Computed properties of BaLa3TeS3 (Imma)

BaLa3TeS3 was derived from SrLa3Te4 (Cmmm) by replacing Sr by Ba, then replacing 75% of the Te by S in an ordered pattern.

How was it computed?
The geometry is from PBEsol (VASP, 520 eV cutoff) under symmetry constraints. Values from the machine-learned potential SevenNet-l3i5 follow a separate relaxation.

Computing times, on virtual CPUs of a shared Intel Xeon server
Method | k-points | One run
PBEsol (VASP) | 5×5×5 | 4.1 min on 16 CPUs
SevenNet-l3i5 | n/a | under 1 s on 1 CPU
One run is the wall time to compute the 16-atom cell from scratch, at fixed geometry with those k-points, plus any analysis of its bands, orbitals and charges, which differs between methods.

The formation energy's elemental references include the S8 molecule. The density of states is a broadened average over interpolated bands, and can be 20% or more from the value at the Fermi level itself.

Where are the atoms?
data_BaLa3TeS3
_symmetry_space_group_name_H-M 'Imma'
_symmetry_Int_Tables_number 74
_cell_length_a 8.583
_cell_length_b 12.156
_cell_length_c 8.66
_cell_angle_alpha 90
_cell_angle_beta 90
_cell_angle_gamma 90
loop_
_atom_site_label
_atom_site_fract_x
_atom_site_fract_y
_atom_site_fract_z
Ba1 0.25 0.25 0.75
S1 0 0.25 0.4842
Te1 0 0.25 0.0085
S2 0.25 0.0071 0.25
La1 0.25 0.25 0.25
La2 0 0 0.5
La3 0 0 0

What is known of its stability?
At 0 K, SevenNet-l3i5 finds no imaginary vibration at the zone centre. Its PBEsol energy of mixing from BaLa3Te4 and BaLa3S4 in the Cmmm structure is +115 meV/atom.

What does the calculation predict?
Method | Formation energy (eV/atom) | Volume per atom (Å³) | Bulk modulus (GPa) | Density of states within 0.4 eV of E_F (states/eV per atom)
PBEsol | −1.929 | 28.24 | n/a | 0.53
SevenNet-l3i5 | −1.882 | 29.42 | 65 | n/a

It has no band gap in PBEsol, and the states at the Fermi level are mainly La d and La f. PBEsol in the program GPAW has no result, as it didn't converge within the allowed steps.